Relaxed structures: ZnSnO3

Biaxial strain was applied to ZnSnO3 in the (0001) plane. Positive strain is tensile. The atoms and the rest of the lattice relaxed, so that the only stress is the imposed one.

ZnSnO3 (R32), -2% biaxial strain in the (0001) plane, relaxed in PBEsol (VASP):
{"group": "R32", "cell": {"a": 5.172, "c": 14.488}, "sites": [["O", "9d", 0, 0.2964, 0], ["O", "9e", 0, 0.695, 0.5], ["Sn", "6c", 0, 0, 0.1022], ["Zn", "6c", 0, 0, 0.3897]]}

ZnSnO3 (R32), -1% biaxial strain in the (0001) plane, relaxed in PBEsol (VASP):
{"group": "R32", "cell": {"a": 5.225, "c": 14.353}, "sites": [["O", "9d", 0, 0.2954, 0], ["O", "9e", 0, 0.6944, 0.5], ["Sn", "6c", 0, 0, 0.103], ["Zn", "6c", 0, 0, 0.3886]]}

ZnSnO3 (R32), +1% biaxial strain in the (0001) plane, relaxed in PBEsol (VASP):
{"group": "R32", "cell": {"a": 5.33, "c": 14.097}, "sites": [["O", "9d", 0, 0.2935, 0], ["O", "9e", 0, 0.6929, 0.5], ["Sn", "6c", 0, 0, 0.1045], ["Zn", "6c", 0, 0, 0.3869]]}

ZnSnO3 (R32), +2% biaxial strain in the (0001) plane, relaxed in PBEsol (VASP):
{"group": "R32", "cell": {"a": 5.383, "c": 13.975}, "sites": [["O", "9d", 0, 0.2927, 0], ["O", "9e", 0, 0.692, 0.5], ["Sn", "6c", 0, 0, 0.1052], ["Zn", "6c", 0, 0, 0.3862]]}

ZnSnO3 (R32), +2% biaxial strain in the (0001) plane, other dimensions held, relaxed in PBEsol (VASP):
{"group": "R32", "cell": {"a": 5.383, "c": 14.223}, "sites": [["O", "9d", 0, 0.2924, 0], ["O", "9e", 0, 0.6905, 0.5], ["Sn", "6c", 0, 0, 0.1043], ["Zn", "6c", 0, 0, 0.3866]]}
